Computed properties of SrCuN (P63/mmc)

This crystal was modelled from SrCuP (P63/mmc) by replacing P by N.

The geometry is from PBEsol (our DFT code, 420 eV cutoff) under symmetry constraints. Single-point runs followed with the hybrid HSEsol (VASP). Values from the machine-learned potential MACE-MPA-0 follow a separate relaxation.

Computing times, on virtual CPUs of a shared Intel Xeon (Granite Rapids) server
Method | k-points | One run
PBEsol (our DFT code) | 10×10×4 | 9.8 s on 1 CPU
r2SCAN (our DFT code) | 10×10×4 | 17 s on 1 CPU
HSEsol (VASP) | 6×6×2 | not given
MACE-MPA-0 | n/a | under 1 s on 1 CPU
One run is the wall time to compute the 6-atom cell from scratch, at fixed geometry with those k-points, plus any analysis of its bands, orbitals and charges, which differs between methods.

A machine-learned potential finds that this structure, once disturbed, distorts and gains at least 279 meV per atom.

data_SrCuN
_symmetry_space_group_name_H-M 'P63/mmc'
_symmetry_Int_Tables_number 194
_cell_length_a 3.631
_cell_length_b 3.631
_cell_length_c 7.735
_cell_angle_alpha 90
_cell_angle_beta 90
_cell_angle_gamma 120
loop_
_atom_site_label
_atom_site_fract_x
_atom_site_fract_y
_atom_site_fract_z
N1 0.3333 0.6667 0.25
Cu1 0.6667 0.3333 0.25
Sr1 0 0 0

Band gap (eV): PBEsol gives 0.00, HSEsol gives 0.60
Formation energy (eV/atom): PBEsol gives −0.147, MACE-MPA-0 gives −0.080
Volume per atom (Å³): PBEsol gives 14.72, MACE-MPA-0 gives 15.48
Bulk modulus (GPa): PBEsol gives 97, MACE-MPA-0 gives 79
Shear modulus (GPa): PBEsol gives 50, MACE-MPA-0 gives 40
Debye temperature from elasticity (K): PBEsol gives 385, MACE-MPA-0 gives 346

It has no band gap in PBEsol. Local-orbital vdW-DF2 in the program SIESTA disagrees on the formation energy, giving −0.425 eV/atom.

At 0 K, PBEsol finds no imaginary vibration at the zone centre, though MACE-MPA-0 finds it unstable, with imaginary vibration in a supercell of 24 atoms (down to 30i cm⁻¹).